Magnetic moments of NaTi4Co3O12 (Immm)

The starting structure is that of NaV4Mn3O12 (R-3), with Mn replaced by Co, and V replaced by Ti.

VASP relaxed the atoms and the lattice in PBE+U, with PBE PAW potentials (O, Na_pv, Ti_pv, Co), a 520 eV cutoff, Gaussian smearing of 0.05 eV, U = 3.32 eV on Co d and 4×4×4 k-points along the computed cell's own vectors. r2SCAN was run once at that geometry, with no U, from the same starting spins. The spins are collinear and spin–orbit coupling is left out, so no moment has an orbital part. An atom's moment is the part within a sphere round it, so the atoms' moments needn't add up to the cell's. In a test, such moments on V to Ni lay typically 0.2 to 0.4 μB from measured ordered moments. In a test, a search of spin orders like the one below ended with antiparallel spins for three in four known antiferromagnets, and with parallel ones for seven in eight ferromagnets.

Computing times, on virtual CPUs of a shared Intel Xeon server
Method | k-points | Work | Runs | Total CPU time
PBE+U (VASP) | 4×4×4 | 1 cell of 20 atoms, relaxed | 18 | 7.9 h
r2SCAN (VASP) | 4×4×4 | 1 cell of 20 atoms, fixed geometry | 1 | 3.9 h
A total includes any relaxation, mostly from another method's geometry, and further runs for band edges, spin states, other properties or references, whose cells and meshes can differ.

A machine-learned potential finds that the relaxed structure, once disturbed, distorts and gains about 6 meV per atom or more. In a metal, r2SCAN tends to overstate moments. The PBE+U formation energy is against the pure elements, each relaxed by the same method but with no U on Co. It includes the fitted corrections of Wang et al. (2021) that the Materials Project uses: −0.687 eV for each O and −1.638 eV for each Co. In a test on known compounds, such values lay typically 0.05 eV per atom from measured enthalpies, and over 0.18 in one case of ten. It doesn't show whether the crystal is stable against other compounds.

Property | Method and value
Net spin moment of the 20-atom cell | PBE+U gives 2.02 μB, r2SCAN gives 2.08 μB
Formation energy | PBE+U gives −2.637 eV/atom
Volume | PBE+U gives 10.38 Å³ per atom

In PBE+U the state given has antiparallel spins that don't cancel, and no gap or one of under 0.1 eV. Its spins started with sizes of 0.6 μB on Co. The crystal was first relaxed from a start with parallel spins, and one other pattern of signs was then tried at that geometry. That lay 67 meV per atom of Co below the first state, so it was relaxed in its turn and is the one given. The first had parallel spins, with a net moment of 4.00 μB for this cell. An order that wasn't tried may lie lower. The relaxation kept the symmetry of the atoms and their starting spins. Any distortions of under 0.02 Å were then averaged out. The crystal started in the space group R-3 and ended in Immm. That change may belong to this one state at 0 K, and need not be seen in a sample. r2SCAN reached another spin state than PBE+U did.

The crystal is orthorhombic, Immm (No. 71), with a = 7.371 Å, b = 7.450 Å, c = 7.563 Å. These and the sites are of the conventional cell, and the computed one has 20 atoms.

Element | Site | Position | Spin moment in PBE+U (μB) | Spin moment in r2SCAN (μB)
O | 8n | 0.3175, 0.1762, 0 | −0.02 | −0.02
O | 8l | 0, 0.2955, 0.1795 | 0.03 | −0.01
O | 8m | 0.1923, 0, 0.3108 | −0.01 | 0.04
Na | 2a | 0, 0, 0 | 0.00 | 0.00
Ti | 8k | 1/4, 1/4, 1/4 | 0.00 | 0.01
Co | 2b | 1/2, 0, 0 | 1.93 | 1.99
Co | 2d | 0, 1/2, 0 | 2.70 | 1.08
Co | 2c | 0, 0, 1/2 | −2.65 | −1.12